Tetragonal NiCo4Ga3 from first principles

NiCo4Ga3 was modelled from FeCo4Ga3 (P4/mmm) by replacing Fe by Ni.

How was it computed?
VASP relaxed the cell in PBEsol, with PBE PAW potentials (Co, Ni, Ga_d), a 500 eV cutoff, Gaussian smearing of 0.1 eV. A copy was also relaxed with the machine-learned potential PET-OMat-S and SOGGA11 (VASP).

Computing times, on virtual CPUs of a shared Intel Xeon server
Method | k-points | One run
PBEsol (VASP) | 13×13×3 | not given
SOGGA11 (VASP) | 13×13×3 | not given
PET-OMat-S | n/a | under 1 s on 1 CPU
PBEsol+DMFT (w2dynamics) | 16×16×4 | 11 min on 8 CPUs
One run is the wall time to compute the 8-atom cell from scratch, at fixed geometry with those k-points, plus any analysis of its bands, orbitals and charges, which differs between methods. DMFT's k-points and times are for primitive cells, which can have fewer atoms, and one run covers its bands and all the iterations of its loop.

In a related crystal, the spin moment per atom still moved on a denser k-mesh. SOGGA11 is a GGA of the Minnesota family, which keeps the gradient expansion to second order and was otherwise fitted to molecules. The density of states is a broadened average over interpolated bands, and can be 20% or more from the value at the Fermi level itself. The spins were started parallel, and another order may lie lower.

Where are the atoms?
The crystal is tetragonal (P4/mmm). Its primitive cell in POSCAR format:
NiCo4Ga3
1.0
2.8487 0 0
0 2.8487 0
0 0 11.0621
Ni Co Ga
1 4 3
Direct
0 0 0
0.5 0.5 0.1179
0.5 0.5 0.8821
0.5 0.5 0.373
0.5 0.5 0.627
0 0 0.5
0 0 0.2421
0 0 0.7579

What does the calculation predict?
Property | PBEsol | PET-OMat-S | SOGGA11
Formation energy (eV/atom) | −0.207 | −0.153 | −0.144
Spin moment per atom (μB) | 0.27 | n/a | 0.29
Volume per atom (Å³) | 11.22 | 11.73 | 12.35
Bulk modulus (GPa) | n/a | 172 | n/a
Density of states at E_F (states/eV per atom) | 0.79 | n/a | 0.96

It has no band gap in PBEsol, and the states at the Fermi level are mainly Co d and Ni d. r2SCAN in the program GPAW has no result, as it didn't converge within the allowed steps. Dynamical mean-field theory (PBEsol+DMFT in w2dynamics; U = 7.3 eV and J = 0.88 eV on Co d; U = 8.5 eV and J = 0.93 eV on Ni d) describes the paramagnet at 600 K. Such results depend on U and J. The paramagnet is a Fermi liquid. It has a mass enhancement of 2.0 and no large unscreened d moment.

What is known of its stability?
At 0 K, PET-OMat-S finds it unstable, with imaginary vibration in a supercell of 32 atoms (down to 27i cm⁻¹).